Crystal record: LaEr2In3 (P4/mmm)

LaEr2In3 was derived from LaY2In3 (P4/mmm) by replacing Y by Er.

Our DFT code relaxed the cell in PBEsol, with our DFT code's soft PAW datasets, plane waves to 420 eV, Gaussian smearing of 0.1 eV. That geometry also served for all-electron LDA (FLEUR). A copy was also relaxed with the machine-learned potential PET-OMat-S.

Computing times, on virtual CPUs of a shared AMD EPYC server
Method | k-points | One run
PBEsol (our DFT code) | 10×10×3 | 1.9 min on 2 CPUs
LDA (FLEUR) | 10×10×3 | not given
PET-OMat-S | n/a | under 1 s on 1 CPU
One run is the wall time to compute the 6-atom cell from scratch, at fixed geometry with those k-points, plus any analysis of its bands, orbitals and charges, which differs between methods.

PBEsol: Without U the 4f levels lie too near the Fermi level. LDA: The open 4f shell is treated as ordinary bands, which puts it at or too near the Fermi level, so gaps aren't realistic. The density of states is a broadened average over interpolated bands, and can be 20% or more from the value at the Fermi level itself. The spins were started parallel, and another order may lie lower.

data_LaEr2In3
_symmetry_space_group_name_H-M 'P4/mmm'
_symmetry_Int_Tables_number 123
_cell_length_a 3.738
_cell_length_b 3.738
_cell_length_c 11.587
_cell_angle_alpha 90
_cell_angle_beta 90
_cell_angle_gamma 90
loop_
_atom_site_label
_atom_site_fract_x
_atom_site_fract_y
_atom_site_fract_z
Er1 0 0 0.3407
In1 0.5 0.5 0.5
In2 0.5 0.5 0.1825
La1 0 0 0

Property | PBEsol | PET-OMat-S | LDA
Formation energy (eV/atom) | −0.574 | −0.480 | n/a
Spin moment per atom (μB) | 0.83 | n/a | 0.80
Volume per atom (Å³) | 26.98 | 27.57 | n/a
Density of states at E_F (states/eV per atom) | 2.90 | n/a | 3.76

It has no band gap in PBEsol, and the states at the Fermi level are mainly Er f. r2SCAN in our DFT code has no result, as it didn't converge within the allowed steps.

At 0 K, PET-OMat-S finds almost no stiffness against one strain.